Relaxed structures: GaB4P5

Shear strain was applied to GaB4P5 between [001] and [010]. The strain is the decrease of the right angle between them, in hundredths of a radian. Indices refer to the conventional cell of the ordered crystal (Cm). On the cubic axes of the simpler crystal in which B and Ga aren't told apart, [001] is of the type <111> and [010] is of the type <110>. Only the atoms relaxed in the strained cells.

GaB4P5 (Cm), +1.2% shear strain between [001] and [010], relaxed in PBE (VASP):
10
Lattice="-0.0199 -3.324 0 2.669 -1.6459 4.8495 -5.5341 1.6287 4.8493" pbc="T T T"
P -0.753 -1.666 1.012
B 0.085 -1.66 2.861
P -0.504 -3.322 3.81
Ga -2.787 -0.022 3.858
B 2.56 -1.649 4.92
P -3.71 -1.683 5.089
B -0.085 -3.324 5.739
P -0.871 -1.665 6.543
B -2.849 -1.681 6.852
P -3.455 -0.021 7.81

GaB4P5 (Cm), +2.4% shear strain between [001] and [010], relaxed in PBE (VASP):
10
Lattice="-0.0399 -3.324 0 2.6591 -1.6299 4.8495 -5.5242 1.5955 4.8493" pbc="T T T"
P -0.763 -1.671 1.012
B 0.075 -1.657 2.861
P -0.524 -3.319 3.81
Ga -2.787 -0.044 3.858
B 2.55 -1.636 4.92
P -3.72 -1.704 5.089
B -0.105 -3.325 5.739
P -0.881 -1.669 6.543
B -2.859 -1.7 6.852
P -3.455 -0.042 7.81

GaB4P5 (Cm), +3.6% shear strain between [001] and [010], relaxed in PBE (VASP):
10
Lattice="-0.0598 -3.324 0 2.6491 -1.6138 4.8495 -5.5142 1.5622 4.8493" pbc="T T T"
P -0.773 -1.675 1.012
B 0.065 -1.655 2.861
P -0.545 -3.317 3.81
Ga -2.787 -0.065 3.857
B 2.54 -1.624 4.92
P -3.73 -1.725 5.09
B -0.125 -3.325 5.738
P -0.891 -1.672 6.543
B -2.869 -1.719 6.852
P -3.455 -0.064 7.811
